Relaxed structures: NaLiBe2P2

One point defect at a time was put into NaLiBe2P2: Li vacancy; Na-on-Li antisite; Na vacancy. The perfect cell has 54 atoms. Its lattice was held, and the atoms relaxed.

A neutral Li vacancy in NaLiBe2P2 (P-3m1), 54-atom cell, relaxed in r2SCAN:
{"group": "R-3m", "cell": {"a": 10.949, "c": 24.21}, "sites": [["Be", "18h", 0.1094, 0.2188, 0.4287], ["Be", "18h", 0.1107, 0.5554, 0.7583], ["Be", "18h", 0.111, 0.222, 0.76], ["Li", "6c", 0, 0, 0.1661], ["Li", "18g", 0, 0.3316, 0.5], ["Na", "3a", 0, 0, 0], ["Na", "6c", 0, 0, 0.3342], ["Na", "18f", 0, 0.3347, 0], ["P", "18h", 0.1094, 0.5547, 0.2436], ["P", "18h", 0.1102, 0.5551, 0.9087], ["P", "18h", 0.1111, 0.5555, 0.5762]]}

A neutral Li vacancy in NaLiBe2P2 (P-3m1), 54-atom cell, relaxed in PBEsol:
{"group": "R-3m", "cell": {"a": 10.925, "c": 23.728}, "sites": [["Be", "18h", 0.1095, 0.2189, 0.4356], ["Be", "18h", 0.1107, 0.2215, 0.7614], ["Be", "18h", 0.1108, 0.5554, 0.761], ["Li", "6c", 0, 0, 0.1671], ["Li", "18g", 0, 0.3374, 0.5], ["Na", "3a", 0, 0, 0], ["Na", "6c", 0, 0, 0.3367], ["Na", "18f", 0, 0.3361, 0], ["P", "18h", 0.1094, 0.5547, 0.2391], ["P", "18h", 0.1102, 0.5551, 0.9077], ["P", "18h", 0.1109, 0.5555, 0.5752]]}

A neutral Na-on-Li antisite in NaLiBe2P2 (P-3m1), 54-atom cell, relaxed in r2SCAN:
{"group": "R-3m", "cell": {"a": 10.949, "c": 24.21}, "sites": [["Be", "18h", 0.1102, 0.5551, 0.0893], ["Be", "18h", 0.1109, 0.2217, 0.092], ["Be", "18h", 0.1109, 0.5554, 0.4263], ["Li", "6c", 0, 0, 0.1659], ["Li", "18g", 0, 0.3316, 0.5], ["Na", "3a", 0, 0, 0], ["Na", "3b", 0, 0, 0.5], ["Na", "6c", 0, 0, 0.3316], ["Na", "18f", 0, 0.3314, 0], ["P", "18h", 0.1097, 0.5549, 0.2461], ["P", "18h", 0.1111, 0.2221, 0.9091], ["P", "18h", 0.1111, 0.2222, 0.2426]]}

A neutral Na-on-Li antisite in NaLiBe2P2 (P-3m1), 54-atom cell, relaxed in PBEsol:
{"group": "R-3m", "cell": {"a": 10.925, "c": 23.728}, "sites": [["Be", "18h", 0.1102, 0.5551, 0.0902], ["Be", "18h", 0.1107, 0.5554, 0.429], ["Be", "18h", 0.1108, 0.2217, 0.0942], ["Li", "6c", 0, 0, 0.1658], ["Li", "18g", 0, 0.3295, 0.5], ["Na", "3a", 0, 0, 0], ["Na", "3b", 0, 0, 0.5], ["Na", "6c", 0, 0, 0.3309], ["Na", "18f", 0, 0.3307, 0], ["P", "18h", 0.1095, 0.5548, 0.2456], ["P", "18h", 0.111, 0.5555, 0.9077], ["P", "18h", 0.111, 0.2221, 0.9075]]}

A neutral Na vacancy in NaLiBe2P2 (P-3m1), 54-atom cell, relaxed in r2SCAN:
{"group": "R-3m", "cell": {"a": 10.949, "c": 24.21}, "sites": [["Be", "18h", 0.11, 0.2199, 0.0916], ["Be", "18h", 0.1108, 0.5554, 0.4269], ["Be", "18h", 0.1109, 0.5554, 0.0921], ["Li", "3b", 0, 0, 0.5], ["Li", "6c", 0, 0, 0.1654], ["Li", "18g", 0, 0.336, 0.5], ["Na", "6c", 0, 0, 0.333], ["Na", "18f", 0, 0.3268, 0], ["P", "18h", 0.1104, 0.5552, 0.5747], ["P", "18h", 0.1105, 0.5553, 0.2432], ["P", "18h", 0.111, 0.5555, 0.9101]]}

A neutral Na vacancy in NaLiBe2P2 (P-3m1), 54-atom cell, relaxed in PBEsol:
{"group": "R-3m", "cell": {"a": 10.925, "c": 23.728}, "sites": [["Be", "18h", 0.1101, 0.2203, 0.094], ["Be", "18h", 0.1107, 0.5554, 0.4299], ["Be", "18h", 0.1109, 0.5555, 0.0943], ["Li", "3b", 0, 0, 0.5], ["Li", "6c", 0, 0, 0.1656], ["Li", "18g", 0, 0.3342, 0.5], ["Na", "6c", 0, 0, 0.3327], ["Na", "18f", 0, 0.3269, 0], ["P", "18h", 0.1106, 0.5553, 0.2417], ["P", "18h", 0.1107, 0.5554, 0.5732], ["P", "18h", 0.111, 0.5555, 0.9084]]}
